Relaxed structures: Nb4CrCN4

In Nb4CrCN4, every Cr atom was replaced by Ti, Mo or W. Each began in the structure of Nb4CrCN4, and the atoms and the lattice relaxed within its symmetry.

Nb4CrCN4 (R3m), spin-polarized, unstable to distortion according to a learned potential, relaxed in r2SCAN+rVV10:
{"group": "R3m", "cell": {"a": 3.107, "c": 37.613}, "sites": [["C", "3a", 0, 0, 0.5983], ["Cr", "3a", 0, 0, 0.4996], ["N", "3a", 0, 0, 0.0016], ["N", "3a", 0, 0, 0.1957], ["N", "3a", 0, 0, 0.4022], ["N", "3a", 0, 0, 0.8024], ["Nb", "3a", 0, 0, 0.1006], ["Nb", "3a", 0, 0, 0.297], ["Nb", "3a", 0, 0, 0.7031], ["Nb", "3a", 0, 0, 0.8996]]}

Nb4WCN4 (R3m), unstable to distortion according to a learned potential, relaxed in r2SCAN+rVV10:
{"group": "R3m", "cell": {"a": 3.129, "c": 37.859}, "sites": [["C", "3a", 0, 0, 0.4007], ["N", "3a", 0, 0, 0.1994], ["N", "3a", 0, 0, 0.5978], ["N", "3a", 0, 0, 0.8034], ["N", "3a", 0, 0, 0.9985], ["Nb", "3a", 0, 0, 0.0985], ["Nb", "3a", 0, 0, 0.2974], ["Nb", "3a", 0, 0, 0.7021], ["Nb", "3a", 0, 0, 0.8997], ["W", "3a", 0, 0, 0.5025]]}

Nb4TiCN4 (R3m), held on the lattice of Nb4CrCN4, relaxed in PBE:
{"group": "R3m", "cell": {"a": 3.115, "c": 37.612}, "sites": [["C", "3a", 0, 0, 0.5991], ["N", "3a", 0, 0, 0.0007], ["N", "3a", 0, 0, 0.1973], ["N", "3a", 0, 0, 0.4014], ["N", "3a", 0, 0, 0.8021], ["Nb", "3a", 0, 0, 0.1019], ["Nb", "3a", 0, 0, 0.2982], ["Nb", "3a", 0, 0, 0.701], ["Nb", "3a", 0, 0, 0.8995], ["Ti", "3a", 0, 0, 0.4988]]}
